Relaxed structures: MnSe

Biaxial strain was applied to MnSe in the (0001) plane. Positive strain is tensile. The atoms and the rest of the lattice relaxed, so that the only stress is the imposed one.

MnSe (P63/mmc), spin-polarized, relaxed in PBE (GPAW):
{"group": "P6_3/mmc", "cell": {"a": 3.785, "c": 6.157}, "sites": [["Mn", "2a", 0, 0, 0], ["Se", "2c", "1/3", "2/3", 0.25]]}

MnSe (P63/mmc), spin-polarized, relaxed in PBEsol (our DFT code):
{"group": "P6_3/mmc", "cell": {"a": 3.674, "c": 6.038}, "sites": [["Mn", "2a", 0, 0, 0], ["Se", "2c", "1/3", "2/3", 0.25]]}

MnSe (P63/mmc), -2% biaxial strain in the (0001) plane, spin-polarized, relaxed in PBE (GPAW):
{"group": "P6_3/mmc", "cell": {"a": 3.709, "c": 6.239}, "sites": [["Mn", "2a", 0, 0, 0], ["Se", "2c", "1/3", "2/3", 0.25]]}

MnSe (P63/mmc), -2% biaxial strain in the (0001) plane, spin-polarized, relaxed in PBEsol (our DFT code):
{"group": "P6_3/mmc", "cell": {"a": 3.601, "c": 6.111}, "sites": [["Mn", "2a", 0, 0, 0], ["Se", "2c", "1/3", "2/3", 0.25]]}

MnSe (P63/mmc), -2% biaxial strain in the (0001) plane, spin-polarized, relaxed in LDA (CP2K):
{"group": "P6_3/mmc", "cell": {"a": 3.59, "c": 6.037}, "sites": [["Mn", "2a", 0, 0, 0], ["Se", "2c", "1/3", "2/3", 0.25]]}

MnSe (P63/mmc), -1% biaxial strain in the (0001) plane, spin-polarized, relaxed in PBE (GPAW):
{"group": "P6_3/mmc", "cell": {"a": 3.747, "c": 6.201}, "sites": [["Mn", "2a", 0, 0, 0], ["Se", "2c", "1/3", "2/3", 0.25]]}

MnSe (P63/mmc), -1% biaxial strain in the (0001) plane, spin-polarized, relaxed in PBEsol (our DFT code):
{"group": "P6_3/mmc", "cell": {"a": 3.637, "c": 6.077}, "sites": [["Mn", "2a", 0, 0, 0], ["Se", "2c", "1/3", "2/3", 0.25]]}

MnSe (P63/mmc), -1% biaxial strain in the (0001) plane, spin-polarized, relaxed in LDA (CP2K):
{"group": "P6_3/mmc", "cell": {"a": 3.627, "c": 5.997}, "sites": [["Mn", "2a", 0, 0, 0], ["Se", "2c", "1/3", "2/3", 0.25]]}

MnSe (P63/mmc), +1% biaxial strain in the (0001) plane, spin-polarized, relaxed in PBE (GPAW):
{"group": "P6_3/mmc", "cell": {"a": 3.822, "c": 6.113}, "sites": [["Mn", "2a", 0, 0, 0], ["Se", "2c", "1/3", "2/3", 0.25]]}

MnSe (P63/mmc), +1% biaxial strain in the (0001) plane, spin-polarized, relaxed in PBEsol (our DFT code):
{"group": "P6_3/mmc", "cell": {"a": 3.711, "c": 6.004}, "sites": [["Mn", "2a", 0, 0, 0], ["Se", "2c", "1/3", "2/3", 0.25]]}

MnSe (P63/mmc), +1% biaxial strain in the (0001) plane, spin-polarized, relaxed in LDA (CP2K):
{"group": "P6_3/mmc", "cell": {"a": 3.7, "c": 5.917}, "sites": [["Mn", "2a", 0, 0, 0], ["Se", "2c", "1/3", "2/3", 0.25]]}

MnSe (P63/mmc), +2% biaxial strain in the (0001) plane, spin-polarized, relaxed in PBE (GPAW):
{"group": "P6_3/mmc", "cell": {"a": 3.86, "c": 6.069}, "sites": [["Mn", "2a", 0, 0, 0], ["Se", "2c", "1/3", "2/3", 0.25]]}

MnSe (P63/mmc), +2% biaxial strain in the (0001) plane, spin-polarized, relaxed in PBEsol (our DFT code):
{"group": "P6_3/mmc", "cell": {"a": 3.748, "c": 5.966}, "sites": [["Mn", "2a", 0, 0, 0], ["Se", "2c", "1/3", "2/3", 0.25]]}

MnSe (P63/mmc), +2% biaxial strain in the (0001) plane, spin-polarized, relaxed in r2SCAN (our DFT code):
{"group": "P6_3/mmc", "cell": {"a": 3.887, "c": 6.197}, "sites": [["Mn", "2a", 0, 0, 0], ["Se", "2c", "1/3", "2/3", 0.25]]}

MnSe (P63/mmc), +2% biaxial strain in the (0001) plane, spin-polarized, relaxed in LDA (CP2K):
{"group": "P6_3/mmc", "cell": {"a": 3.736, "c": 5.878}, "sites": [["Mn", "2a", 0, 0, 0], ["Se", "2c", "1/3", "2/3", 0.25]]}

MnSe (P63/mmc), +2% biaxial strain in the (0001) plane, other dimensions held, spin-polarized, relaxed in PBE (GPAW):
{"group": "P6_3/mmc", "cell": {"a": 3.86, "c": 6.156}, "sites": [["Mn", "2a", 0, 0, 0], ["Se", "2c", "1/3", "2/3", 0.25]]}

MnSe (P63/mmc), +2% biaxial strain in the (0001) plane, other dimensions held, spin-polarized, relaxed in PBEsol (our DFT code):
{"group": "P6_3/mmc", "cell": {"a": 3.748, "c": 6.041}, "sites": [["Mn", "2a", 0, 0, 0], ["Se", "2c", "1/3", "2/3", 0.25]]}

MnSe (P63/mmc), +2% biaxial strain in the (0001) plane, other dimensions held, spin-polarized, relaxed in LDA (CP2K):
{"group": "P6_3/mmc", "cell": {"a": 3.736, "c": 5.958}, "sites": [["Mn", "2a", 0, 0, 0], ["Se", "2c", "1/3", "2/3", 0.25]]}
